Triclinic C6H17SbN2O5 from first principles

This crystal was built from C6H17AsN2O5 (P-1) by replacing As by Sb. The last HSE06+D3 run on this cell left a force of 0.06 eV/Å, so it isn't at rest in the electronic state that this run found.

We optimised the atoms and lattice with plane-wave HSE06+D3 in VASP, keeping the symmetry. For comparison we relaxed it with r2SCAN+D3(BJ) (our DFT code).

Computing times, on virtual CPUs of a shared AMD EPYC server
Method | k-points | One run
HSE06+D3 (VASP) | 3×2×2 | not given
r2SCAN+D3(BJ) (our DFT code) | 4×3×3 | 2.3 min on 2 CPUs
r2SCAN (VASP) | 4×3×3 | not given
ωB97X (VASP) | 2×2×2 | not given
One run is the wall time to compute the 62-atom cell from scratch, at fixed geometry with those k-points, plus any analysis of its bands, orbitals and charges, which differs between methods. Semilocal runs correct the energies, forces and stresses of HSE06+D3 (VASP) for a coarse k-mesh, and a single run's time leaves them out.

Spin-orbit coupling is left out of the properties listed below, though the crystal holds Sb. The formation energy's elemental references include diamond-cubic C. HSE06+D3 (VASP): In tests on layered crystals, this functional mostly had a layer's own lattice within 1%, but put the layers 2 to 3% too far apart. The HSE06+D3 k-mesh is coarse, which can put its gap about 0.05 eV off.

The crystal is triclinic (P-1). Its primitive cell in POSCAR format:
C6H17SbN2O5
1.0
6.9903 0.0209 0.2078
-3.326 8.6017 0.0442
-1.9318 -1.0504 8.8063
H C N O Sb
34 12 4 10 2
Direct
0.4049 0.2782 0.796
0.5951 0.7218 0.204
0.4571 0.8775 0.6177
0.5429 0.1225 0.3823
0.114 0.2937 0.7509
0.886 0.7063 0.2491
0.2128 0.3427 0.6065
0.7872 0.6573 0.3935
0.9865 0.241 0.9993
0.0135 0.759 0.0007
0.9193 0.1061 0.4176
0.0807 0.8939 0.5824
0.1666 0.1042 0.4001
0.8334 0.8958 0.5999
0.4473 0.3451 0.3859
0.5527 0.6549 0.6141
0.3878 0.5142 0.3608
0.6122 0.4858 0.6392
0.0627 0.5176 0.3814
0.9373 0.4824 0.6186
0.8542 0.3427 0.3915
0.1458 0.6573 0.6085
0.0353 0.04 0.1415
0.9647 0.96 0.8585
0.8001 0.0654 0.1572
0.1999 0.9346 0.8428
0.3151 0.4466 0.0997
0.6849 0.5534 0.9003
0.3362 0.2631 0.1271
0.6638 0.7369 0.8729
0.7671 0.3128 0.1269
0.2329 0.6872 0.8731
0.9916 0.4782 0.1205
0.0084 0.5218 0.8795
0.0489 0.1539 0.3601
0.9511 0.8461 0.6399
0.3277 0.3883 0.3338
0.6723 0.6117 0.6662
0.9923 0.3936 0.3435
0.0077 0.6064 0.6565
0.9701 0.1171 0.1887
0.0299 0.8829 0.8113
0.2688 0.3448 0.1622
0.7312 0.6552 0.8378
0.9348 0.369 0.1707
0.0652 0.631 0.8293
0.1438 0.3223 0.4011
0.8562 0.6777 0.5989
0.0374 0.2664 0.1196
0.9626 0.7336 0.8804
0.9119 0.2033 0.8306
0.0881 0.7967 0.1694
0.6074 0.2138 0.5365
0.3926 0.7862 0.4635
0.5088 0.2364 0.8553
0.4912 0.7636 0.1447
0.4996 0.9295 0.7256
0.5004 0.0705 0.2744
0.2463 0.3484 0.7178
0.7537 0.6516 0.2822
0.6367 0.1497 0.7275
0.3633 0.8503 0.2725

At 0 K, rVV10 in our DFT code finds no imaginary vibration at the zone centre.

Method | Band gap (eV) | Formation energy (eV/atom) | Volume per atom (Å³)
HSE06+D3 | 4.22 | n/a | 8.62
r2SCAN+D3(BJ) | 3.14 | −0.462 | 8.48

In HSE06+D3 the gap is nearly direct; the conduction edge is mainly O p and Sb s. ωB97X typically makes a semiconductor's gap 4.2 eV too wide. The hybrid ωB97X in the program VASP disagrees on the band gap, giving 9.10 eV. The machine-learned potential MACE-MPA-0+D3(BJ) disagrees on the volume per atom, giving 9.27 Å³. M11-L in the program VASP has no result, as it failed a test of convergence.